Crystal record: WRe3Se3Te5 (P3m1)

This crystal was modelled from WMo3Se3Te5 (P3m1; itself made from MoTe2 by substitution) by replacing Mo by Re.

How was it computed?
rev-vdW-DF2: plane-wave DFT (VASP), gave the structure

A machine-learned potential finds that this structure, once disturbed, distorts and gains at least 71 meV per atom. The density of states is a broadened average over interpolated bands, and can be 20% or more from the value at the Fermi level itself. The spins were started parallel, and another order may lie lower.

Where are the atoms?
Trigonal, P3m1 (No. 156), with a = 3.515 Å, c = 26.586 Å
Se 1c (2/3, 1/3, 0.0630), 1c (2/3, 1/3, 0.1783), 1b (1/3, 2/3, 0.9471)
Re 1b (1/3, 2/3, 0.1205), 1c (2/3, 1/3, 0.3648), 1c (2/3, 1/3, 0.8904)
Te 1b (1/3, 2/3, 0.2977), 1b (1/3, 2/3, 0.4316), 1b (1/3, 2/3, 0.8234), 1c (2/3, 1/3, 0.5588), 1c (2/3, 1/3, 0.6966)
W 1b (1/3, 2/3, 0.6277)

What does the calculation predict?
Property | rev-vdW-DF2
Formation energy (eV/atom) | 0.058
Spin moment per atom (μB) | 0.04
Volume per atom (Å³) | 23.70
Density of states within 0.4 eV of E_F (states/eV per atom) | 0.65

It has no band gap in rev-vdW-DF2, and the states at the Fermi level are mainly Re d. PBE in the program GPAW has no result, as it didn't converge within the allowed steps.

What is known of its stability?
In rev-vdW-DF2 it is unstable against its elements.